Relaxed structures: Ag4AuSn

In Ag4AuSn, a fraction x of the Ag atoms was replaced by Pd. Every composition used one cell of 6 atoms with 4 of these sites, and the atoms and the lattice relaxed.

Ag4AuSn (C2), relaxed in rev-vdW-DF2 (VASP):
{"group": "C2", "cell": {"a": 8.906, "b": 5.074, "c": 5.643, "beta": 121.11}, "sites": [["Ag", "4c", 0.1648, 0.8395, 0.0017], ["Ag", "4c", 0.1677, 0.9959, 0.505], ["Au", "2a", 0, 0.334, 0], ["Sn", "2b", 0, 0.4952, 0.5]]}

Ag4AuSn (C2), relaxed in MS-B86bl (VASP):
{"group": "C2", "cell": {"a": 8.935, "b": 5.012, "c": 5.635, "beta": 121.25}, "sites": [["Ag", "4c", 0.165, 0.8439, 0.0019], ["Ag", "4c", 0.1681, 0.9915, 0.5052], ["Au", "2a", 0, 0.3403, 0], ["Sn", "2b", 0, 0.4889, 0.5]]}

Ag3PdAuSn (P1), relaxed in PBEsol (our DFT code):
6
Lattice="-5.5367 0.0236 0.0619 -3.3014 -2.4511 3.7686 -3.3226 2.494 3.7785" pbc="T T T"
Ag -4.799 -0.762 1.287
Pd -2.032 -0.002 1.271
Au -3.314 -0.804 3.754
Sn -6.097 0.009 3.823
Ag -7.355 -0.762 6.327
Ag -10.106 0.036 6.329

Ag2Pd2AuSn (P1), relaxed in PBEsol (our DFT code):
6
Lattice="-5.5169 0.1517 0.0328 -3.2121 -2.3217 3.6526 -3.3486 2.5979 3.7176" pbc="T T T"
Ag -4.782 -0.653 1.216
Pd -2.001 0.079 1.249
Au -3.259 -0.7 3.626
Sn -6.012 0.226 3.755
Pd -7.308 -0.546 6.124
Ag -10.044 0.342 6.19

Ag2Pd2AuSn (P1), relaxed in rev-vdW-DF2 (VASP):
6
Lattice="-5.569 0.1658 0.0366 -3.239 -2.3299 3.6893 -3.3881 2.6341 3.7619" pbc="T T T"
Ag -4.829 -0.645 1.229
Pd -2.021 0.085 1.264
Au -3.29 -0.693 3.662
Sn -6.068 0.247 3.802
Pd -7.381 -0.524 6.189
Ag -10.141 0.375 6.263

Ag2Pd2AuSn (P1), relaxed in MS-B86bl (VASP):
6
Lattice="-5.5459 0.1646 0.0415 -3.2291 -2.3206 3.6769 -3.3774 2.6203 3.7476" pbc="T T T"
Ag -4.804 -0.644 1.231
Pd -2.007 0.087 1.262
Au -3.281 -0.69 3.65
Sn -6.052 0.241 3.787
Pd -7.358 -0.526 6.169
Ag -10.108 0.373 6.243

Ag2Pd2AuSn (P1), relaxed in r2SCAN+SOC (our DFT code):
6
Lattice="-5.5497 0.1973 0.0544 -3.2252 -2.2968 3.7129 -3.4025 2.6525 3.796" pbc="T T T"
Ag -4.814 -0.606 1.242
Pd -2.007 0.091 1.285
Au -3.288 -0.655 3.68
Sn -6.05 0.278 3.848
Pd -7.384 -0.46 6.229
Ag -10.127 0.439 6.337

Ag2Pd2AuSn (P1), relaxed in HSE06 (our DFT code):
6
Lattice="-5.559 0.2398 0.0764 -3.2264 -2.2706 3.753 -3.4422 2.6785 3.8384" pbc="T T T"
Pd -2.009 0.101 1.311
Au -3.305 -0.624 3.707
Sn -6.059 0.329 3.917
Ag -8.271 2.109 5.101
Pd -7.427 -0.403 6.286
Ag -10.168 0.516 6.439

AgPd3AuSn (P1), relaxed in PBEsol (our DFT code):
6
Lattice="-5.5583 0.1316 0.0497 -3.2572 -2.296 3.5983 -3.3755 2.5473 3.6621" pbc="T T T"
Pd -2.017 0.07 1.223
Au -3.293 -0.696 3.594
Sn -6.072 0.199 3.691
Ag -8.19 1.877 4.873
Pd -7.38 -0.553 6.043
Pd -10.158 0.312 6.111

Pd4AuSn (C2), relaxed in PBEsol (our DFT code):
{"group": "C2", "cell": {"a": 8.362, "b": 4.83, "c": 5.537, "beta": 122.36}, "sites": [["Au", "2a", 0, 0.3261, 0], ["Pd", "4c", 0.1658, 0.0029, 0.4976], ["Pd", "4c", 0.1672, 0.8304, 0.001], ["Sn", "2b", 0, 0.5073, 0.5]]}

Pd4AuSn (C2), relaxed in MS-B86bl (VASP):
{"group": "C2", "cell": {"a": 8.384, "b": 4.839, "c": 5.562, "beta": 122.25}, "sites": [["Au", "2a", 0, 0.3271, 0], ["Pd", "4c", 0.1658, 0.0027, 0.4973], ["Pd", "4c", 0.1673, 0.8309, 0.0006], ["Sn", "2b", 0, 0.5057, 0.5]]}

Pd4AuSn (C2), relaxed in r2SCAN+SOC (our DFT code):
{"group": "C2", "cell": {"a": 8.42, "b": 4.86, "c": 5.592, "beta": 122.5}, "sites": [["Au", "2a", 0, 0.3265, 0], ["Pd", "4c", 0.1657, 0.0031, 0.4967], ["Pd", "4c", 0.1677, 0.83, 0.0011], ["Sn", "2b", 0, 0.5072, 0.5]]}

Pd4AuSn (C2), relaxed in HSE06 (our DFT code):
{"group": "C2", "cell": {"a": 8.394, "b": 4.863, "c": 5.63, "beta": 122.82}, "sites": [["Au", "2a", 0, 0.3252, 0], ["Pd", "4c", 0.1658, 0.0051, 0.4958], ["Pd", "4c", 0.1682, 0.8275, 0.0008], ["Sn", "2b", 0, 0.5095, 0.5]]}
